Relaxed structures: BiSbTe2Se

In a sheet of BiSbTe2Se, every Bi atom was replaced by Sc, Ga, Y or In. Each began in the structure of BiSbTe2Se, and the atoms and the in-plane lattice relaxed within its symmetry.

A sheet of BiSbTe2Se, relaxed in r2SCAN:
5
Lattice="4.2662 0 0 -2.1331 3.6947 0 0 0 20.3167" pbc="T T F"
Te 0 2.463 6.49
Sb 2.133 1.232 8.195
Te 0 0 10.2
Bi 0 2.463 12.325
Se 2.133 1.232 13.809

A sheet of ScSbTe2Se, relaxed in r2SCAN:
5
Lattice="4.1508 0 0 -2.0754 3.5947 0 0 0 20.0179" pbc="T T F"
Te 0 2.396 6.428
Sb 2.075 1.198 8.148
Te 0 0 10.238
Sc 0 2.396 12.162
Se 2.075 1.198 13.304

A sheet of GaSbTe2Se, unstable to distortion according to a learned potential, relaxed in r2SCAN:
5
Lattice="4.0519 0 0 -2.026 3.5091 0 0 0 19.8675" pbc="T T F"
Te 0 2.339 6.327
Sb 2.026 1.17 8.117
Te 0 0 10.189
Ga 0 2.339 12.064
Se 2.026 1.17 13.202

A sheet of YSbTe2Se, relaxed in r2SCAN:
5
Lattice="4.281 0 0 -2.1405 3.7075 0 0 0 20.2044" pbc="T T F"
Te 0 2.472 6.519
Sb 2.141 1.236 8.183
Te 0 0 10.222
Y 0 2.472 12.29
Se 2.141 1.236 13.538

A sheet of InSbTe2Se, relaxed in r2SCAN:
5
Lattice="4.1857 0 0 -2.0929 3.625 0 0 0 20.0841" pbc="T T F"
Te 0 2.417 6.444
Sb 2.093 1.208 8.17
Te 0 0 10.201
In 0 2.417 12.196
Se 2.093 1.208 13.436

A sheet of InSbTe2Se, held on the lattice of BiSbTe2Se, relaxed in r2SCAN:
5
Lattice="4.2664 0 0 -2.1332 3.6948 0 0 0 20.3167" pbc="T T F"
Te 0 2.463 6.631
Sb 2.133 1.232 8.318
Te 0 0 10.306
In 0 2.463 12.28
Se 2.133 1.232 13.483
